Relaxed structures: NiAuIn2

The amount of Pt in NiAuIn2 was varied, by putting it in place of one Ni atom (next to 2 Au, 6 In and 2 Ni) in cells of 36 and 24 atoms. In each cell the atoms and the lattice relaxed.

NiAuIn2 (C2/m), relaxed in r2SCAN:
{"group": "C2/m", "cell": {"a": 10.842, "b": 9.07, "c": 5.455, "beta": 117.93}, "sites": [["Au", "2c", 0, 0, 0.5], ["Au", "4i", 0.2422, 0.5, 0.4938], ["In", "2a", 0, 0, 0], ["In", "2b", 0, 0.5, 0], ["In", "8j", 0.1605, 0.2582, 0.6982], ["Ni", "2d", 0, 0.5, 0.5], ["Ni", "4i", 0.2499, 0.5, 0.0045]]}

Pt substituting for Ni (next to 2 Au, 6 In and 2 Ni) in NiAuIn2 (C2/m), 11.1% Pt, relaxed in PBEsol:
{"group": "C2/m", "cell": {"a": 18.695, "b": 9.043, "c": 9.539, "beta": 118.95}, "sites": [["Au", "2d", 0, 0.5, 0.5], ["Au", "4i", 0.085, 0.5, 0.3277], ["Au", "4i", 0.0853, 0, 0.3342], ["Au", "4i", 0.1676, 0, 0.1643], ["Au", "4i", 0.2499, 0.5, 0.0082], ["In", "2a", 0, 0, 0], ["In", "2b", 0, 0.5, 0], ["In", "4i", 0.1659, 0.5, 0.6678], ["In", "4i", 0.1699, 0, 0.6661], ["In", "8j", 0.0091, 0.2463, 0.6791], ["In", "8j", 0.1562, 0.258, 0.9932], ["In", "8j", 0.179, 0.2586, 0.3387], ["Ni", "4i", 0.0817, 0.5, 0.833], ["Ni", "4i", 0.0844, 0, 0.8354], ["Ni", "4i", 0.1661, 0.5, 0.165], ["Ni", "4i", 0.2494, 0, 0.4963], ["Pt", "2c", 0, 0, 0.5]]}

Pt substituting for Ni (next to 2 Au, 6 In and 2 Ni) in NiAuIn2 (C2/m), 11.1% Pt, relaxed in r2SCAN:
{"group": "C2/m", "cell": {"a": 18.842, "b": 9.086, "c": 9.605, "beta": 119.15}, "sites": [["Au", "2d", 0, 0.5, 0.5], ["Au", "4i", 0.085, 0.5, 0.3275], ["Au", "4i", 0.0852, 0, 0.3337], ["Au", "4i", 0.1679, 0, 0.1646], ["Au", "4i", 0.2498, 0, 0.9909], ["In", "2a", 0, 0, 0], ["In", "2b", 0, 0.5, 0], ["In", "4i", 0.1658, 0.5, 0.6679], ["In", "4i", 0.1696, 0, 0.6655], ["In", "8j", 0.0091, 0.246, 0.6789], ["In", "8j", 0.1563, 0.2584, 0.9937], ["In", "8j", 0.179, 0.2589, 0.3386], ["Ni", "4i", 0.0817, 0.5, 0.8332], ["Ni", "4i", 0.0843, 0, 0.8362], ["Ni", "4i", 0.1663, 0.5, 0.1654], ["Ni", "4i", 0.2493, 0, 0.4964], ["Pt", "2c", 0, 0, 0.5]]}

Pt substituting for Ni (next to 2 Au, 6 In and 2 Ni) in NiAuIn2 (C2/m), 16.7% Pt, relaxed in PBEsol:
{"group": "C2/m", "cell": {"a": 11.132, "b": 9.038, "c": 10.897, "beta": 120.41}, "sites": [["Au", "2a", 0, 0, 0], ["Au", "2d", 0, 0.5, 0.5], ["Au", "4i", 0.002, 0, 0.7524], ["Au", "4i", 0.0024, 0.5, 0.2449], ["In", "4i", 0.247, 0.5, 0.2443], ["In", "4i", 0.2483, 0.5, 0.7501], ["In", "8j", 0.0984, 0.2461, 0.4291], ["In", "8j", 0.0985, 0.2588, 0.9374], ["Ni", "2b", 0, 0.5, 0], ["Ni", "4i", 0.2473, 0.5, 0.5003], ["Ni", "4i", 0.2481, 0, 0.9989], ["Pt", "2c", 0, 0, 0.5]]}

Pt substituting for Ni (next to 2 Au, 6 In and 2 Ni) in NiAuIn2 (C2/m), 16.7% Pt, relaxed in r2SCAN:
{"group": "C2/m", "cell": {"a": 11.193, "b": 9.075, "c": 10.99, "beta": 120.51}, "sites": [["Au", "2a", 0, 0, 0], ["Au", "2d", 0, 0.5, 0.5], ["Au", "4i", 0.0015, 0, 0.7524], ["Au", "4i", 0.0034, 0.5, 0.245], ["In", "4i", 0.2477, 0.5, 0.2445], ["In", "4i", 0.2479, 0.5, 0.7505], ["In", "8j", 0.0983, 0.2457, 0.4294], ["In", "8j", 0.0983, 0.2592, 0.9375], ["Ni", "2b", 0, 0.5, 0], ["Ni", "4i", 0.247, 0.5, 0.5011], ["Ni", "4i", 0.2479, 0, 0.9985], ["Pt", "2c", 0, 0, 0.5]]}
